Computed properties of CdZn3S3Te (P3m1)

The starting structure is that of ZnS (P6_3mc), with 1/4 of the Zn replaced by Cd and 1/4 of the S replaced by Te in one ordered arrangement.

The geometry is from PBEsol (VASP, 450 eV cutoff) under symmetry constraints. Single-point runs followed with G0W0@PBEsol (VASP). Values from the machine-learned potential PET-OMAD-S follow a separate relaxation.

Computing times, on virtual CPUs of a shared Intel Xeon server
Method | k-points | One run
PBEsol (VASP) | 7×7×2 | not given
r2SCAN (GPAW) | 7×7×2 | 5.2 min on 8 CPUs
HSE06@PBE (GPAW) | 4×4×1 | 82 s on 2 CPUs
G0W0@PBEsol (VASP) | 3×3×1 | not given
PET-OMAD-S | n/a | under 1 s on 1 CPU
One run is the wall time to compute the 8-atom cell from scratch, at fixed geometry with those k-points, plus any analysis of its bands, orbitals and charges, which differs between methods.

The G0W0@PBEsol gap is rough, as its k-mesh is coarse. Spin-orbit coupling is left out of the properties listed below, though the crystal holds Te. The formation energy's elemental references include the S8 molecule.

Property | Method and value
Band gap (eV) | PBEsol gives 0.15, G0W0@PBEsol gives 0.87
Formation energy (eV/atom) | PBEsol gives −0.603, PET-OMAD-S gives −0.617
Volume per atom (Å³) | PBEsol gives 22.69, PET-OMAD-S gives 22.68
Bulk modulus (GPa) | PBEsol gives 64, PET-OMAD-S gives 62

The PBEsol gap is so narrow that the bands may be crossed or inverted. The force field Stillinger-Weber disagrees on the bulk modulus, giving 93 GPa.

At 0 K, PBEsol finds no imaginary vibration at the zone centre.

data_CdZn3S3Te
_symmetry_space_group_name_H-M 'P3m1'
_symmetry_Int_Tables_number 156
_cell_length_a 3.991
_cell_length_b 3.991
_cell_length_c 13.159
_cell_angle_alpha 90
_cell_angle_beta 90
_cell_angle_gamma 120
loop_
_atom_site_label
_atom_site_fract_x
_atom_site_fract_y
_atom_site_fract_z
S1 0.6667 0.3333 0.5535
S2 0.3333 0.6667 0.3264
S3 0.6667 0.3333 0.0621
Zn1 0.3333 0.6667 0.0109
Zn2 0.6667 0.3333 0.7289
Zn3 0.3333 0.6667 0.5028
Cd1 0.6667 0.3333 0.2538
Te1 0.3333 0.6667 0.8116